Relaxed structures: InAu2Sb

In InAu2Sb, every In atom was replaced by Sn or Tl. Each began in the structure of InAu2Sb, and the atoms and the lattice relaxed within its symmetry.

InAu2Sb (Pm), relaxed in r2SCAN (VASP):
{"group": "Pm", "cell": {"a": 4.145, "b": 3.954, "c": 5.56, "beta": 103.38}, "sites": [["Au", "1a", 0.0052, 0, 0.0066], ["Au", "1b", 0.6645, 0.5, 0.6082], ["In", "1a", 0.1477, 0, 0.5229], ["Sb", "1b", 0.5267, 0.5, 0.0905]]}

InAu2Sb (Pm), relaxed in rMS-RPBEl (VASP):
{"group": "Pm", "cell": {"a": 4.078, "b": 3.959, "c": 5.557, "beta": 105.09}, "sites": [["Au", "1a", 0.9842, 0, 0.9962], ["Au", "1b", 0.6866, 0.5, 0.6174], ["In", "1a", 0.1624, 0, 0.5179], ["Sb", "1b", 0.5109, 0.5, 0.0968]]}

SnAu2Sb (Pm), relaxed in r2SCAN (VASP):
{"group": "Pm", "cell": {"a": 4.144, "b": 3.955, "c": 5.652, "beta": 103.75}, "sites": [["Au", "1a", 0.0116, 0, 0.0154], ["Au", "1b", 0.6562, 0.5, 0.6008], ["Sb", "1b", 0.5336, 0.5, 0.0859], ["Sn", "1a", 0.1427, 0, 0.526]]}

SnAu2Sb (Pm), relaxed in PBEsol (VASP):
{"group": "Pm", "cell": {"a": 4.135, "b": 3.886, "c": 5.614, "beta": 105.69}, "sites": [["Au", "1a", 0.9897, 0, 0.0002], ["Au", "1b", 0.6794, 0.5, 0.6142], ["Sb", "1b", 0.5189, 0.5, 0.0953], ["Sn", "1a", 0.1561, 0, 0.5185]]}

SnAu2Sb (Pm), relaxed in rMS-RPBEl (VASP):
{"group": "Pm", "cell": {"a": 4.147, "b": 3.902, "c": 5.632, "beta": 105.41}, "sites": [["Au", "1a", 0.9967, 0, 0.0019], ["Au", "1b", 0.6737, 0.5, 0.6137], ["Sb", "1b", 0.5242, 0.5, 0.0949], ["Sn", "1a", 0.1494, 0, 0.5177]]}

TlAu2Sb (Pm), relaxed in PBEsol (VASP):
{"group": "Pm", "cell": {"a": 4.358, "b": 3.74, "c": 5.626, "beta": 104.22}, "sites": [["Au", "1a", 0.9926, 0, 0.9944], ["Au", "1b", 0.6785, 0.5, 0.6203], ["Sb", "1b", 0.5172, 0.5, 0.0968], ["Tl", "1a", 0.1557, 0, 0.5168]]}

TlAu2Sb (Pm), relaxed in rMS-RPBEl (VASP):
{"group": "Pm", "cell": {"a": 4.274, "b": 3.899, "c": 5.612, "beta": 104.35}, "sites": [["Au", "1a", 0.9916, 0, 0.9957], ["Au", "1b", 0.6793, 0.5, 0.6204], ["Sb", "1b", 0.5166, 0.5, 0.0937], ["Tl", "1a", 0.1567, 0, 0.5183]]}
